Relaxed structures: SrGeO3

In SrGeO3, one Sr atom in 8 was replaced by Zr or Ta. All runs used one cell of 40 atoms, in which the atoms and the lattice relaxed.

SrGeO3 (Pm-3m), relaxed in r2SCAN:
{"group": "Pm-3m", "cell": {"a": 3.803}, "sites": [["Ge", "1b", 0.5, 0.5, 0.5], ["O", "3c", 0, 0.5, 0.5], ["Sr", "1a", 0, 0, 0]]}

SrGeO3 (Pm-3m), relaxed in HSE12s:
{"group": "Pm-3m", "cell": {"a": 3.774}, "sites": [["Ge", "1b", 0.5, 0.5, 0.5], ["O", "3c", 0, 0.5, 0.5], ["Sr", "1a", 0, 0, 0]]}

Zr substituting for Sr in SrGeO3 (Pm-3m), 1 in 8, relaxed in r2SCAN (doubtful: the result may have an error that comes from the set-up or the analysis):
40
Lattice="7.6811 0 -0.0234 0 7.6506 0 -0.0235 0 7.7559" pbc="T T T"
Sr 3.77 3.823 0.044
Sr 7.661 3.823 0.063
O 1.466 7.648 1.603
O 5.608 3.823 1.716
O 3.706 1.743 1.786
O 3.706 5.903 1.786
Ge 1.861 1.905 1.896
Ge 5.832 1.881 1.904
O 2.028 3.823 1.931
Ge 1.861 5.741 1.896
Ge 5.832 5.765 1.904
O 0.02 2.108 2.127
O 0.02 5.538 2.127
O 5.821 7.648 2.124
Sr 3.83 3.823 3.794
Sr -0.001 7.648 3.794
Sr 3.897 7.648 3.793
O 2.025 1.779 3.9
O 5.672 2.081 3.943
Sr 7.622 3.823 3.902
O 5.672 5.565 3.943
O 2.025 5.867 3.9
O 5.593 7.648 5.612
O 0.039 1.575 5.771
Ge 1.947 1.932 5.772
Ge 5.755 1.888 5.803
O 1.731 3.823 5.753
Ge 1.947 5.714 5.772
Ge 5.755 5.758 5.803
O 0.039 6.071 5.771
O 3.813 2.037 6.009
O 5.916 3.823 6.044
O 3.813 5.61 6.009
O 1.973 7.648 6.041
Zr 0.23 7.648 7.395
O 6.122 1.522 7.685
O 1.599 1.874 7.702
O 1.599 5.772 7.702
O 6.122 6.124 7.685
Sr 3.931 7.648 7.73

Zr substituting for Sr in SrGeO3 (Pm-3m), 1 in 8, relaxed in PBEsol (doubtful: the result may have an error that comes from the set-up or the analysis):
40
Lattice="7.656 0 -0.0175 0 7.6631 0 -0.0175 0 7.7359" pbc="T T T"
Sr 3.739 3.829 0.039
Sr 7.625 3.829 0.093
O 1.461 7.661 1.573
O 5.571 3.829 1.681
O 3.765 1.743 1.756
O 3.765 5.916 1.756
Ge 1.862 1.909 1.898
Ge 5.789 1.883 1.907
O 2.053 3.829 1.948
Ge 1.862 5.749 1.898
Ge 5.789 5.776 1.907
O 0 2.132 2.149
O 0 5.527 2.149
O 5.817 7.661 2.168
Sr 3.808 3.829 3.804
Sr 0.015 7.661 3.776
Sr 3.898 7.661 3.782
O 2.043 1.75 3.863
O 5.632 2.101 3.893
Sr 7.579 3.829 3.897
O 5.632 5.558 3.893
O 2.043 5.909 3.863
O 5.553 7.661 5.603
O 1.714 3.829 5.702
O 0.025 1.546 5.755
Ge 1.94 1.933 5.758
Ge 5.741 1.894 5.786
Ge 1.94 5.726 5.758
Ge 5.741 5.764 5.786
O 0.025 6.113 5.755
O 3.814 2.058 6.001
O 5.926 3.829 6.027
O 3.814 5.601 6.001
O 1.978 7.661 6.056
Zr 0.226 7.661 7.394
O 6.125 1.506 7.718
O 1.583 1.899 7.698
O 1.583 5.76 7.698
O 6.125 6.153 7.718
Sr 3.937 7.661 7.695

Zr substituting for Sr in SrGeO3 (Pm-3m), 1 in 8, relaxed in HSE12s (doubtful: the result may have an error that comes from the set-up or the analysis):
40
Lattice="7.6617 0 -0.0388 0 7.5808 0 -0.0391 0 7.7244" pbc="T T T"
Sr 7.645 3.788 0.035
Sr 3.752 3.788 0.051
O 1.389 7.579 1.574
O 5.587 3.788 1.697
O 3.617 1.699 1.778
O 3.617 5.877 1.778
Ge 1.83 1.881 1.86
Ge 5.849 1.866 1.884
O 2.007 3.788 1.906
Ge 1.83 5.695 1.86
Ge 5.849 5.71 1.884
O 0.03 2.104 2.129
O 0.03 5.472 2.129
O 5.81 7.579 2.1
Sr 3.808 3.788 3.74
Sr 0.001 7.579 3.788
Sr 3.883 7.579 3.753
O 2.014 1.764 3.905
Sr 7.604 3.788 3.9
O 2.014 5.812 3.905
O 5.653 2.076 3.955
O 5.653 5.501 3.955
O 5.58 7.579 5.561
O 0.046 1.569 5.731
Ge 1.94 1.911 5.747
O 1.738 3.788 5.739
Ge 1.94 5.665 5.747
O 0.046 6.007 5.731
Ge 5.727 1.87 5.773
Ge 5.727 5.706 5.773
O 3.796 2.007 6.004
O 5.885 3.788 6.035
O 3.796 5.569 6.004
O 1.961 7.579 6.025
Zr 0.207 7.579 7.327
O 6.123 1.494 7.596
O 6.123 6.082 7.596
O 1.569 1.864 7.655
O 1.569 5.713 7.655
Sr 3.922 7.579 7.699

Zr substituting for Sr in SrGeO3 (Pm-3m), 1 in 8, relaxed in HSE06 (doubtful: the result may have an error that comes from the set-up or the analysis):
40
Lattice="7.7004 0 -0.0363 0 7.6269 0 -0.0365 0 7.7727" pbc="T T T"
Sr 7.684 3.811 0.041
Sr 3.777 3.811 0.052
O 1.395 7.625 1.583
O 5.613 3.811 1.71
O 3.641 1.703 1.785
O 3.641 5.919 1.785
Ge 1.844 1.894 1.87
Ge 5.878 1.876 1.892
O 2.032 3.811 1.913
Ge 1.844 5.728 1.87
Ge 5.878 5.746 1.892
O 0.033 2.124 2.148
O 0.033 5.499 2.148
O 5.842 7.625 2.121
Sr 3.828 3.811 3.77
Sr 0.002 7.625 3.808
Sr 3.904 7.625 3.77
O 2.034 1.774 3.933
Sr 7.635 3.811 3.928
O 2.034 5.848 3.933
O 5.68 2.093 3.984
O 5.68 5.53 3.984
O 5.584 7.625 5.592
O 0.048 1.559 5.765
Ge 1.951 1.924 5.782
Ge 5.758 1.879 5.812
O 1.727 3.811 5.776
Ge 1.951 5.698 5.782
Ge 5.758 5.743 5.812
O 0.048 6.063 5.765
O 3.812 2.035 6.051
O 5.929 3.811 6.079
O 3.812 5.588 6.051
O 1.984 7.625 6.072
Zr 0.23 7.625 7.376
O 6.156 1.502 7.65
O 6.156 6.12 7.65
O 1.567 1.87 7.702
O 1.567 5.752 7.702
Sr 3.949 7.625 7.741

Ta substituting for Sr in SrGeO3 (Pm-3m), 1 in 8, relaxed in r2SCAN (doubtful: the result may have an error that comes from the set-up or the analysis):
40
Lattice="7.291 0 0 0 8.5274 -0.0812 0 -0.0807 7.8807" pbc="T T T"
Sr 3.64 4.184 0.119
Sr 7.286 4.236 0.174
O 7.286 7.683 0.597
Ge 1.738 6.791 1.612
Ge 5.542 6.791 1.612
O 7.286 1.613 1.724
O 3.64 2.168 1.68
O 2.118 0.099 1.936
O 5.162 0.099 1.936
O 3.64 6.393 2.029
O 1.646 3.766 2.14
O 5.634 3.766 2.14
Ge 1.862 1.999 2.194
Ge 5.418 1.999 2.194
Sr 3.64 4.735 3.871
Sr 3.64 8.252 3.924
Sr 7.286 8.425 3.933
O 1.912 1.64 3.994
O 5.368 1.64 3.994
Sr 7.286 4.595 3.984
O 1.677 6.5 4.277
O 5.603 6.5 4.277
O 7.286 1.92 5.68
Ge 1.881 2.265 5.738
Ge 5.399 2.265 5.738
O 2.014 3.999 5.696
O 5.266 3.999 5.696
O 3.64 6.7 5.921
O 3.64 1.697 5.974
Ge 1.714 6.513 6.081
Ge 5.567 6.513 6.081
O 7.286 5.825 6.193
O 1.401 8.309 6.307
O 5.879 8.309 6.307
Ta 7.286 0.656 7.6
O 1.558 1.987 7.602
O 5.722 1.987 7.602
Sr 3.64 0.124 7.804
O 2.023 5.977 7.817
O 5.257 5.977 7.817

Ta substituting for Sr in SrGeO3 (Pm-3m), 1 in 8, relaxed in PBEsol (doubtful: the result may have an error that comes from the set-up or the analysis):
40
Lattice="7.356 0 0 0 8.399 -0.0662 0 -0.0662 7.8136" pbc="T T T"
Sr 3.673 4.134 0.079
Sr 7.35 4.186 0.192
O 7.35 7.512 0.629
O 7.35 1.574 1.737
O 3.673 2.19 1.662
Ge 1.754 6.649 1.654
Ge 5.591 6.649 1.654
O 2.15 0.102 1.915
O 5.195 0.102 1.915
O 3.673 6.279 2.027
Ge 1.88 1.99 2.145
Ge 5.465 1.99 2.145
O 1.643 3.766 2.128
O 5.702 3.766 2.128
Sr 3.673 4.636 3.826
Sr 3.673 8.154 3.883
Sr 7.35 8.343 3.927
O 1.94 1.625 3.972
O 5.405 1.625 3.972
Sr 7.35 4.5 3.956
O 1.676 6.418 4.189
O 5.669 6.418 4.189
O 7.35 1.942 5.653
Ge 1.903 2.242 5.719
Ge 5.442 2.242 5.719
O 2.056 3.99 5.659
O 5.289 3.99 5.659
O 3.673 6.589 5.823
O 3.673 1.686 5.983
Ge 1.73 6.389 6.009
Ge 5.615 6.389 6.009
O 7.35 5.72 6.124
O 1.408 8.207 6.265
O 5.937 8.207 6.265
Ta 7.35 0.64 7.561
O 1.555 1.983 7.593
O 5.79 1.983 7.593
Sr 3.673 0.063 7.752
O 2.053 5.886 7.755
O 5.292 5.886 7.755
